Cubic Ni3RhSi8 from first principles

Ni3RhSi8 was built from NiSi2 (Fm-3m) by replacing 25% of the Ni by Rh in an ordered pattern.

Structure relaxed by r2SCAN in the program VASP. Relaxed separately: PBEsol (VASP).

Computing times, on virtual CPUs of a shared Intel Xeon server
Method | k-points | One run
r2SCAN (VASP) | 6×6×6 | 3.9 min on 1 CPU
PBEsol (VASP) | 6×6×6 | 59 s on 1 CPU
One run is the wall time to compute the 12-atom cell from scratch, at fixed geometry with those k-points, plus any analysis of its bands, orbitals and charges, which differs between methods.

r2SCAN: This metal's shear constants change too much with the k-mesh or smearing to give. The properties listed below are for a state with no moment on Ni. The thermal expansion is from quasi-harmonic theory to first order, for the perfect crystal. Against 74 measured crystals, r2SCAN's mean coefficient was typically 10% off, and one time in ten 30% or more. PBEsol's was no worse, at 9% and 21%. The phonons were computed in supercells, with k-meshes of their own and a smearing of 0.3 eV. The learned potential's expansion is only a rough guide: typically 10% off PBEsol's, and at times a third or more. A metal's electrons add a small part, which the learned potential leaves out. The heat capacity is that of harmonic phonons and any free electrons at the static lattice, with the work of expansion. Against 65 measured crystals, the heat capacity in r2SCAN or PBEsol was typically 1.5% off, and one time in ten 5% or more.

Property | r2SCAN | PBEsol
Formation energy (eV/atom) | −0.408 | −0.501
Volume per atom (Å³) | 13.43 | 13.44
Mean linear thermal expansion coefficient at 300 K (10⁻⁶/K) | 8.79 | 8.75
Heat capacity at constant pressure at 300 K (J/(K·mol of atoms)) | 21.7 | 21.8

It has no band gap in r2SCAN, and the states at the Fermi level are mainly Ni d and Si s.

At 0 K, r2SCAN finds no imaginary vibration at the zone centre.

data_Ni3RhSi8
_symmetry_space_group_name_H-M 'Pm-3m'
_symmetry_Int_Tables_number 221
_cell_length_a 5.442
_cell_length_b 5.442
_cell_length_c 5.442
_cell_angle_alpha 90
_cell_angle_beta 90
_cell_angle_gamma 90
loop_
_atom_site_label
_atom_site_fract_x
_atom_site_fract_y
_atom_site_fract_z
Si1 0.2557 0.2557 0.2557
Rh1 0 0 0
Ni1 0 0.5 0.5